Tetragonal HfNi12Al3 from first principles

The starting structure is Materials Project mp-1224506.

Method
VASP relaxed the atoms and the lattice in PBE, with PBE PAW potentials (Al, Ni_pv, Hf_pv), a 520 eV cutoff, Gaussian smearing of 0.1 eV and 7×7×2 k-points along the computed cell's own vectors. The spins are collinear and spin–orbit coupling is left out, so no moment has an orbital part. An atom's moment is the part within a sphere round it, so the atoms' moments needn't add up to the cell's.

Computing times, on virtual CPUs of a shared Intel Xeon server
Method | k-points | Work | Runs | Total CPU time
PBE (VASP) | 7×7×2 | 1 cell of 16 atoms, relaxed | 4 | 2.3 h
A total includes any relaxation, mostly from another method's geometry, and further runs for band edges, spin states, other properties or references, whose cells and meshes can differ.

The PBE formation energy is against the pure elements, each relaxed by the same method, and has no fitted corrections. In a test on known compounds, such values lay typically 0.05 eV per atom from measured enthalpies, and over 0.18 in one case of ten. It doesn't show whether the crystal is stable against other compounds.

Structure
The crystal is tetragonal (P4/mmm). Its 16-atom cell in POSCAR format:
HfNi12Al3
1.0
3.6169 0 0
0 3.6169 0
0 0 14.2341
Al Ni Hf
3 12 1
Direct
0 0 0.2563
0 0 0.5
0 0 0.7437
0.5 0.5 0
0.5 0.5 0.2556
0.5 0.5 0.5
0.5 0.5 0.7444
0.5 0 0.1341
0.5 0 0.3775
0.5 0 0.6225
0.5 0 0.8659
0 0.5 0.1341
0 0.5 0.3775
0 0.5 0.6225
0 0.5 0.8659
0 0 0

Spin moments in μB, in the same order of atoms:
PBE: −0.01 −0.01 −0.01 0.03 0.23 0.28 0.23 0.11 0.25 0.25 0.11 0.11 0.25 0.25 0.11 −0.03

Results
Net spin moment of the 16-atom cell: PBE gives 1.95 μB
Formation energy: PBE gives −0.456 eV/atom
Volume: PBE gives 11.64 Å³ per atom

In PBE the state given has parallel spins, and no gap or one of under 0.1 eV. Its spins started with sizes of 1.5 μB on Ni. The crystal was first relaxed from a start with parallel spins, and two other patterns of signs were then tried at that geometry. Both ended with much the same moments as the first. An order that wasn't tried may lie lower. The relaxation kept the symmetry of the atoms and their starting spins. Any distortions of under 0.02 Å were then averaged out.